Crystal record: TiMoCSn (Pmm2)

TiMoCSn was modelled from GeSiCSn (Pmm2; itself made from SiC by substitution) by replacing Si by Mo, then replacing Ge by Ti.

The geometry is from PBEsol (GPAW, 550 eV cutoff) under symmetry constraints. Values from the machine-learned potential PET-OMAD-S follow a separate relaxation.

Computing times, on virtual CPUs of a shared server
Method | k-points | One run
PBEsol (GPAW) | 12×11×7 | 2.9 min on 4 CPUs
PET-OMAD-S | n/a | under 1 s on 1 CPU
One run is the wall time to compute the 4-atom cell from scratch, at fixed geometry with those k-points, plus any analysis of its bands, orbitals and charges, which differs between methods.

The cell's proportions changed by 47% as it relaxed. A machine-learned potential finds that this structure, once disturbed, distorts and gains at least 191 meV per atom. The density of states is a broadened average over interpolated bands, and can be 20% or more from the value at the Fermi level itself. The formation energy's elemental references include diamond-cubic C. The Fermi velocity is from interpolated bands, which at times puts it 10 to 20% too low.

Method | Formation energy (eV/atom) | Volume per atom (Å³) | Density of states at E_F (states/eV per atom) | Mean Fermi velocity (10⁵ m/s)
PBEsol | 0.744 | 17.27 | 1.09 | 2.3
PET-OMAD-S | 0.755 | 17.45 | n/a | n/a

It has no band gap in PBEsol, and the states at the Fermi level are mainly Ti d and Mo d.

At 0 K, PET-OMAD-S finds it unstable, with imaginary vibration at the zone centre (down to 101i cm⁻¹). In PBEsol it is unstable against its elements.

The crystal is orthorhombic (Pmm2). Its primitive cell in extended XYZ format, in Å:
4
Lattice="3.089 0 0 0 3.0094 0 0 0 7.4305" pbc="T T T"
C 1.545 1.505 3.547
Mo 1.545 0 2.282
Ti 0 0 0.16
Sn 0 1.505 5.157